Relaxed structures: Ni5Si

In Ni5Si, a fraction x of the Si atoms was replaced by Ge. Every composition used one cell of 12 atoms with 2 of these sites, and the atoms and the lattice relaxed.

Ni5Si (started in C2/m), spin-polarized, relaxed in HSE06 (doubtful):
{"group": "P-1", "cell": {"a": 3.679, "b": 4.177, "c": 4.908, "alpha": 103.41, "beta": 90.01, "gamma": 116.05}, "sites": [["Ni", "1a", 0, 0, 0], ["Ni", "2i", 0.3355, 0.6714, 0.6564], ["Ni", "2i", 0.3361, 0.6724, 0.1638], ["Si", "1b", 0, 0, 0.5]]}

Ni10SiGe (P-1), spin-polarized, relaxed in r2SCAN (doubtful):
{"group": "P-1", "cell": {"a": 4.251, "b": 5.543, "c": 6.052, "alpha": 68.65, "beta": 89.03, "gamma": 75.08}, "sites": [["Ge", "1d", 0.5, 0, 0], ["Ni", "2i", 0.0856, 0.7471, 0.0857], ["Ni", "2i", 0.1682, 0.0047, 0.6628], ["Ni", "2i", 0.2485, 0.252, 0.253], ["Ni", "2i", 0.326, 0.5022, 0.8327], ["Ni", "2i", 0.4149, 0.7459, 0.4199], ["Si", "1g", 0, 0.5, 0.5]]}

Ni10SiGe (P-1), spin-polarized, relaxed in HSE06 (doubtful):
{"group": "P-1", "cell": {"a": 4.197, "b": 5.718, "c": 6.177, "alpha": 68.72, "beta": 85.04, "gamma": 75.47}, "sites": [["Ge", "1d", 0.5, 0, 0], ["Ni", "2i", 0.0754, 0.748, 0.0922], ["Ni", "2i", 0.1717, 0.0012, 0.6621], ["Ni", "2i", 0.245, 0.2542, 0.254], ["Ni", "2i", 0.3279, 0.5044, 0.8354], ["Ni", "2i", 0.4247, 0.7421, 0.4139], ["Si", "1g", 0, 0.5, 0.5]]}

Ni5Ge (P-1), spin-polarized, relaxed in PBEsol:
{"group": "P-1", "cell": {"a": 3.545, "b": 4.237, "c": 4.941, "alpha": 105.46, "beta": 90.01, "gamma": 114.72}, "sites": [["Ge", "1b", 0, 0, 0.5], ["Ni", "1a", 0, 0, 0], ["Ni", "2i", 0.3332, 0.6665, 0.1629], ["Ni", "2i", 0.3333, 0.6664, 0.6692]]}

Ni5Ge (P-1), spin-polarized, relaxed in HSE06 (doubtful):
{"group": "P-1", "cell": {"a": 3.756, "b": 4.22, "c": 4.965, "alpha": 76.93, "beta": 90.0, "gamma": 63.67}, "sites": [["Ge", "1b", 0, 0, 0.5], ["Ni", "1a", 0, 0, 0], ["Ni", "2i", 0.334, 0.3318, 0.1598], ["Ni", "2i", 0.3359, 0.328, 0.6601]]}
